Relaxed structures: In2Ga3As5

Biaxial strain was applied to In2Ga3As5 in the (001) plane. Positive strain is tensile. The atoms and the rest of the lattice relaxed, so that the only stress is the imposed one.

In2Ga3As5 (Imm2), relaxed in LAK (VASP):
{"group": "Imm2", "cell": {"a": 4.199, "b": 21.051, "c": 5.941}, "sites": [["As", "2b", 0, 0.5, 0.2632], ["As", "4d", 0, 0.0937, 0.2645], ["As", "4d", 0, 0.3059, 0.2271], ["Ga", "2a", 0, 0, 0.0043], ["Ga", "4d", 0, 0.4059, 0.0028], ["In", "4d", 0, 0.1964, 0.9969]]}

In2Ga3As5 (Imm2), relaxed in WC (SIESTA):
{"group": "Imm2", "cell": {"a": 4.154, "b": 20.84, "c": 5.866}, "sites": [["As", "2a", 0, 0, 0.7373], ["As", "4d", 0, 0.1939, 0.7722], ["As", "4d", 0, 0.4062, 0.7364], ["Ga", "2b", 0, 0.5, 0.9966], ["Ga", "4d", 0, 0.094, 0.9989], ["In", "4d", 0, 0.3031, 0.0005]]}

In2Ga3As5 (Imm2), +1% biaxial strain in the (001) plane, relaxed in r2SCAN (VASP):
{"group": "Imm2", "cell": {"a": 4.169, "b": 20.929, "c": 5.775}, "sites": [["As", "2a", 0, 0, 0.2631], ["As", "4d", 0, 0.1938, 0.2266], ["As", "4d", 0, 0.4063, 0.2642], ["Ga", "2b", 0, 0.5, 0.0043], ["Ga", "4d", 0, 0.094, 0.0019], ["In", "4d", 0, 0.3033, 0.9987]]}

In2Ga3As5 (Imm2), +1% biaxial strain in the (001) plane, relaxed in PBEsol (VASP):
{"group": "Imm2", "cell": {"a": 4.161, "b": 20.885, "c": 5.763}, "sites": [["As", "2b", 0, 0.5, 0.2632], ["As", "4d", 0, 0.0937, 0.2641], ["As", "4d", 0, 0.3062, 0.2268], ["Ga", "2a", 0, 0, 0.0038], ["Ga", "4d", 0, 0.406, 0.0015], ["In", "4d", 0, 0.1967, 0.9991]]}

In2Ga3As5 (Imm2), +1% biaxial strain in the (001) plane, relaxed in WC (SIESTA):
{"group": "Imm2", "cell": {"a": 4.195, "b": 21.048, "c": 5.807}, "sites": [["As", "2b", 0, 0.5, 0.2629], ["As", "4d", 0, 0.0939, 0.2636], ["As", "4d", 0, 0.306, 0.2276], ["Ga", "2a", 0, 0, 0.0037], ["Ga", "4d", 0, 0.4059, 0.0013], ["In", "4d", 0, 0.1969, 0.9993]]}

In2Ga3As5 (Imm2), +2% biaxial strain in the (001) plane, relaxed in r2SCAN (VASP):
{"group": "Imm2", "cell": {"a": 4.21, "b": 21.136, "c": 5.718}, "sites": [["As", "2a", 0, 0, 0.2635], ["As", "4d", 0, 0.1938, 0.2262], ["As", "4d", 0, 0.4063, 0.2643], ["Ga", "2b", 0, 0.5, 0.0047], ["Ga", "4d", 0, 0.0939, 0.0021], ["In", "4d", 0, 0.3033, 0.9983]]}

In2Ga3As5 (Imm2), +2% biaxial strain in the (001) plane, relaxed in PBEsol (VASP):
{"group": "Imm2", "cell": {"a": 4.202, "b": 21.092, "c": 5.702}, "sites": [["As", "2b", 0, 0.5, 0.2634], ["As", "4d", 0, 0.0938, 0.2642], ["As", "4d", 0, 0.3061, 0.2266], ["Ga", "2a", 0, 0, 0.0041], ["Ga", "4d", 0, 0.406, 0.0016], ["In", "4d", 0, 0.1967, 0.9987]]}

In2Ga3As5 (Imm2), +2% biaxial strain in the (001) plane, relaxed in WC (SIESTA):
{"group": "Imm2", "cell": {"a": 4.236, "b": 21.256, "c": 5.745}, "sites": [["As", "2b", 0, 0.5, 0.2631], ["As", "4d", 0, 0.0939, 0.2637], ["As", "4d", 0, 0.306, 0.2274], ["Ga", "2a", 0, 0, 0.004], ["Ga", "4d", 0, 0.4059, 0.0014], ["In", "4d", 0, 0.1969, 0.9989]]}

In2Ga3As5 (Imm2), +3% biaxial strain in the (001) plane, relaxed in r2SCAN (VASP):
{"group": "Imm2", "cell": {"a": 4.251, "b": 21.344, "c": 5.66}, "sites": [["As", "2b", 0, 0.5, 0.2638], ["As", "4d", 0, 0.0937, 0.2644], ["As", "4d", 0, 0.3061, 0.226], ["Ga", "2a", 0, 0, 0.0052], ["Ga", "4d", 0, 0.406, 0.0022], ["In", "4d", 0, 0.1967, 0.9979]]}

In2Ga3As5 (Imm2), +3% biaxial strain in the (001) plane, relaxed in PBEsol (VASP):
{"group": "Imm2", "cell": {"a": 4.244, "b": 21.298, "c": 5.641}, "sites": [["As", "2a", 0, 0, 0.7364], ["As", "4d", 0, 0.194, 0.7737], ["As", "4d", 0, 0.4062, 0.7357], ["Ga", "2b", 0, 0.5, 0.9955], ["Ga", "4d", 0, 0.0941, 0.9982], ["In", "4d", 0, 0.3033, 0.0017]]}

In2Ga3As5 (Imm2), +3% biaxial strain in the (001) plane, relaxed in LAK (VASP):
{"group": "Imm2", "cell": {"a": 4.324, "b": 21.69, "c": 5.779}, "sites": [["As", "2b", 0, 0.5, 0.2636], ["As", "4d", 0, 0.0942, 0.264], ["As", "4d", 0, 0.3057, 0.2261], ["Ga", "2a", 0, 0, 0.0076], ["Ga", "4d", 0, 0.4055, 0.0037], ["In", "4d", 0, 0.1969, 0.9956]]}

In2Ga3As5 (Imm2), +3% biaxial strain in the (001) plane, relaxed in WC (SIESTA):
{"group": "Imm2", "cell": {"a": 4.278, "b": 21.465, "c": 5.685}, "sites": [["As", "2a", 0, 0, 0.2634], ["As", "4d", 0, 0.1941, 0.227], ["As", "4d", 0, 0.406, 0.2639], ["Ga", "2b", 0, 0.5, 0.0043], ["Ga", "4d", 0, 0.0942, 0.0016], ["In", "4d", 0, 0.3032, 0.9985]]}

In2Ga3As5 (Imm2), +3% biaxial strain in the (001) plane, other dimensions held, relaxed in r2SCAN (VASP):
{"group": "Imm2", "cell": {"a": 4.251, "b": 21.344, "c": 5.832}, "sites": [["As", "2b", 0, 0.5, 0.7371], ["As", "4d", 0, 0.0938, 0.7361], ["As", "4d", 0, 0.306, 0.773], ["Ga", "2a", 0, 0, 0.9942], ["Ga", "4d", 0, 0.4059, 0.9976], ["In", "4d", 0, 0.1967, 0.0027]]}

In2Ga3As5 (Imm2), +3% biaxial strain in the (001) plane, other dimensions held, relaxed in PBEsol (VASP):
{"group": "Imm2", "cell": {"a": 4.244, "b": 21.298, "c": 5.822}, "sites": [["As", "2b", 0, 0.5, 0.2628], ["As", "4d", 0, 0.0939, 0.2638], ["As", "4d", 0, 0.3059, 0.2275], ["Ga", "2a", 0, 0, 0.0051], ["Ga", "4d", 0, 0.4058, 0.002], ["In", "4d", 0, 0.1968, 0.9977]]}

In2Ga3As5 (Imm2), +3% biaxial strain in the (001) plane, other dimensions held, relaxed in WC (SIESTA):
{"group": "Imm2", "cell": {"a": 4.278, "b": 21.465, "c": 5.867}, "sites": [["As", "2a", 0, 0, 0.2626], ["As", "4d", 0, 0.1942, 0.2282], ["As", "4d", 0, 0.4059, 0.2635], ["Ga", "2b", 0, 0.5, 0.0047], ["Ga", "4d", 0, 0.0943, 0.0018], ["In", "4d", 0, 0.3032, 0.9978]]}
